Relaxed structures: CdHg2ZnS4

The Zn and Hg atoms of CdHg2ZnS4 were arranged in different patterns on the sites that they share. All patterns used one cell of 16 atoms with 6 of these sites, and the atoms and the lattice relaxed.

CdHg2ZnS4 (Fmm2), relaxed in HSE06 (VASP):
{"group": "Fmm2", "cell": {"a": 8.199, "b": 8.204, "c": 11.536}, "sites": [["Cd", "4a", 0, 0, 0.0001], ["Hg", "8b", 0.25, 0.25, 0.2501], ["S", "8c", 0, 0.2358, 0.6175], ["S", "8d", 0.2359, 0, 0.3824], ["Zn", "4a", 0, 0, 0.5]]}

CdHg2ZnS4 (Fmm2), relaxed in PBEsol (VASP):
{"group": "Fmm2", "cell": {"a": 8.125, "b": 8.125, "c": 11.433}, "sites": [["Cd", "4a", 0, 0, 0.9999], ["Hg", "8b", 0.25, 0.25, 0.25], ["S", "8c", 0, 0.2352, 0.6167], ["S", "8d", 0.2351, 0, 0.3833], ["Zn", "4a", 0, 0, 0.5]]}

CdHg2ZnS4 (Fmm2), relaxed in r2SCAN (VASP):
{"group": "Fmm2", "cell": {"a": 8.185, "b": 8.187, "c": 11.525}, "sites": [["Cd", "4a", 0, 0, 0.9997], ["Hg", "8b", 0.25, 0.25, 0.25], ["S", "8c", 0, 0.2348, 0.6163], ["S", "8d", 0.2344, 0, 0.3836], ["Zn", "4a", 0, 0, 0.5004]]}

CdHg2ZnS4 (C2), relaxed in HSE06 (VASP):
{"group": "C2", "cell": {"a": 8.187, "b": 11.566, "c": 5.79, "beta": 134.98}, "sites": [["Cd", "2a", 0, 0, 0], ["Hg", "2a", 0, 0.5001, 0], ["Hg", "2b", 0, 0.7501, 0.5], ["S", "4c", 0.2333, 0.1313, 0.4976], ["S", "4c", 0.2356, 0.3686, 0.9689], ["Zn", "2b", 0, 0.25, 0.5]]}

CdHg2ZnS4 (C2), relaxed in PBEsol (VASP):
{"group": "C2", "cell": {"a": 8.116, "b": 11.456, "c": 5.739, "beta": 135.0}, "sites": [["Cd", "2a", 0, 0, 0], ["Hg", "2a", 0, 0.4999, 0], ["Hg", "2b", 0, 0.2498, 0.5], ["S", "4c", 0.2317, 0.8683, 0.4966], ["S", "4c", 0.2348, 0.6317, 0.9664], ["Zn", "2b", 0, 0.7501, 0.5]]}

CdHg2ZnS4 (Ama2), relaxed in PBEsol (VASP):
{"group": "Ama2", "cell": {"a": 8.086, "b": 8.119, "c": 11.523}, "sites": [["Cd", "4b", 0.25, 0.2462, 0.7506], ["Hg", "4a", 0, 0, 0.9969], ["Hg", "4b", 0.25, 0.2554, 0.249], ["S", "4b", 0.25, 0.0021, 0.612], ["S", "4b", 0.25, 0.4981, 0.6264], ["S", "8c", 0.0012, 0.2652, 0.8821], ["Zn", "4a", 0, 0, 0.5008]]}

CdHg2ZnS4 (Ama2), relaxed in r2SCAN (VASP):
{"group": "Ama2", "cell": {"a": 8.139, "b": 8.185, "c": 11.618}, "sites": [["Cd", "4b", 0.25, 0.2464, 0.7508], ["Hg", "4a", 0, 0, 0.9971], ["Hg", "4b", 0.25, 0.2566, 0.2486], ["S", "4b", 0.25, 0.0028, 0.6115], ["S", "4b", 0.25, 0.4984, 0.627], ["S", "8c", 0.0012, 0.2654, 0.8825], ["Zn", "4a", 0, 0, 0.5001]]}

CdHg2ZnS4 (P1), relaxed in PBEsol (VASP):
16
Lattice="-2.8635 2.8645 5.7137 2.8797 -2.8791 5.7291 5.7445 5.7449 0.0007" pbc="T T T"
S 4.306 4.304 1.387
S 1.505 1.318 1.544
Zn 2.848 -0.036 2.881
Hg 5.799 2.904 2.883
S 4.228 1.337 4.186
S 1.465 -1.265 4.341
S 1.46 4.294 4.259
S -1.333 1.358 4.415
Cd 2.892 -2.845 5.713
Hg 5.684 -0.054 5.723
Zn 0.044 0.019 5.733
Cd 2.864 2.82 5.734
S 4.414 4.375 7.028
S 1.267 1.434 7.171
Hg 2.829 -0.012 8.551
Hg 5.793 2.929 8.586

CdHg2ZnS4 (P1), relaxed in r2SCAN (VASP):
16
Lattice="-2.8832 2.8849 5.7504 2.9063 -2.9042 5.7717 5.7901 5.7898 0.0019" pbc="T T T"
S 4.337 4.335 1.397
S 1.516 1.317 1.561
Zn 2.872 -0.034 2.905
Hg 5.847 2.932 2.908
S 4.262 1.339 4.216
S 1.476 4.325 4.286
S 1.487 -1.273 4.376
S -1.331 1.365 4.446
Hg 5.727 -0.066 5.771
Zn 0.05 0.016 5.77
Cd 2.89 2.84 5.773
S 4.458 4.409 7.072
S 1.273 1.444 7.22
Hg 2.855 -0.006 8.603
Hg 5.844 2.959 8.65
Cd 0.036 0.007 11.505
